Trigonal KLiIrCl6 from first principles

This crystal was built from CsLiIrCl6 (P312) by replacing Cs by K.

Method
PBEsol: plane-wave DFT (GPAW), gave the structure
MACE-MPA-0: machine-learned potential, relaxed for itself
MVS: meta-GGA DFT (VASP), at the PBEsol geometry

Computing times, on virtual CPUs of a shared AMD EPYC server
Method | k-points | One run
PBEsol (GPAW) | 6×6×5 | 7.3 min on 2 CPUs
MVS (VASP) | 6×6×5 | not given
MACE-MPA-0 | n/a | under 1 s on 1 CPU
One run is the wall time to compute the 9-atom cell from scratch, at fixed geometry with those k-points, plus any analysis of its bands, orbitals and charges, which differs between methods.

PBEsol often misses the gap of magnetic compounds like this one. MVS is the meta-GGA “made very simple”, a forerunner of SCAN. The density of states is a broadened average over interpolated bands, and can be 20% or more from the value at the Fermi level itself. The spins were started parallel, and another order may lie lower.

Structure
The crystal is trigonal (P312). Its primitive cell in extended XYZ format, in Å:
9
Lattice="6.2792 0 0 -3.1396 5.4379 0 0 0 6.8578" pbc="T T T"
Li 0 3.625 3.429
Cl 2.273 0.13 4.76
Cl 5.03 1.904 4.76
Cl 2.116 3.404 4.76
Cl 4.164 3.404 2.098
Cl 4.006 0.13 2.098
Cl 1.249 1.904 2.098
K 0 0 0
Ir 3.14 1.813 3.429

Stability
At 0 K, MACE-MPA-0 finds no imaginary vibration in a supercell of 72 atoms.

Properties
Property | PBEsol | MACE-MPA-0 | MVS
Formation energy (eV/atom) | −1.160 | −1.231 | n/a
Spin moment per atom (μB) | 0.11 | n/a | 0.11
Volume per atom (Å³) | 26.02 | 28.57 | n/a
Bulk modulus (GPa) | n/a | 13 | n/a
Density of states at E_F (states/eV per atom) | 0.76 | n/a | 0.65

It has no band gap in PBEsol, and the states at the Fermi level are mainly Ir d and Cl p. The hybrid HSE06 in the program VASP has no result, as it failed a test of convergence.